ZrTaNb2N4 (P4/mmm)

This crystal was modelled from TiTaNb2N4 (P4/mmm; itself made from NbN by substitution) by replacing Ti by Zr.

Structure relaxed by PBEsol in the program VASP. Relaxed separately: the machine-learned potential SevenNet-0.

Computing times, on virtual CPUs of a shared server
Method | k-points | One run
PBEsol (VASP) | 11×11×4 | 2.2 min on 1 CPU
SevenNet-0 | n/a | under 1 s on 1 CPU
One run is the wall time to compute the 8-atom cell from scratch, at fixed geometry with those k-points, plus any analysis of its bands, orbitals and charges, which differs between methods.

A machine-learned potential finds that this structure, once disturbed, distorts and gains at least 59 meV per atom. The density of states is a broadened average over interpolated bands, and can be 20% or more from the value at the Fermi level itself.

Tetragonal, P4/mmm (No. 123), with a = 3.129 Å, c = 8.827 Å
N 1a (0, 0, 0), 2h (1/2, 1/2, 0.246), 1b (0, 0, 1/2)
Zr 1d (1/2, 1/2, 1/2)
Nb 2g (0, 0, 0.248)
Ta 1c (1/2, 1/2, 0)

Property | PBEsol | SevenNet-0
Formation energy (eV/atom) | −1.360 | −1.145
Volume per atom (Å³) | 10.80 | 11.54
Bulk modulus (GPa) | n/a | 271
Density of states at E_F (states/eV per atom) | 0.44 | n/a

It has no band gap in PBEsol.

At 0 K, SevenNet-0 finds it unstable, with imaginary vibration at the zone centre (down to 109i cm⁻¹).